SrHfNi2Sb2 (R3m)

SrHfNi2Sb2 was built from SrTiNi2Sb2 (R3m; itself made from YNiSb by substitution) by replacing Ti by Hf.

Structure relaxed by PBE in the program GPAW. Relaxed separately: the machine-learned potential MACE-MPA-0.

Computing times, on virtual CPUs of a shared server
Method | k-points | One run
PBE (GPAW) | 9×9×9 | 6.3 min on 8 CPUs
MS2 (VASP) | 9×9×9 | not given
MACE-MPA-0 | n/a | under 1 s on 1 CPU
One run is the wall time to compute the 6-atom cell from scratch, at fixed geometry with those k-points, plus any analysis of its bands, orbitals and charges, which differs between methods.

The density of states is a broadened average over interpolated bands, and can be 20% or more from the value at the Fermi level itself. The properties listed below are for a state with no moment on Ni.

The crystal is trigonal (R3m). Its primitive cell in POSCAR format:
SrHfNi2Sb2
1.0
2.1873 3.7885 0
-2.1873 3.7885 0
0 -2.5257 8.1356
Hf Ni Sr Sb
1 2 1 2
Direct
0.2524 0.2524 0.7572
0.8852 0.8852 0.6557
0.3511 0.3511 0.0533
0.7535 0.7535 0.2604
0.9941 0.9941 0.9822
0.5138 0.5138 0.5413

Property | Method and value
Formation energy (eV/atom) | PBE gives −0.643, MACE-MPA-0 gives −0.658
Volume per atom (Å³) | PBE gives 22.47, MACE-MPA-0 gives 22.65
Bulk modulus (GPa) | MACE-MPA-0 gives 64
Density of states at E_F (states/eV per atom) | PBE gives 0.26

It has no band gap in PBE, and the states at the Fermi level are mainly Ni d and Hf d.

At 0 K, MACE-MPA-0 finds no imaginary vibration in a supercell of 24 atoms.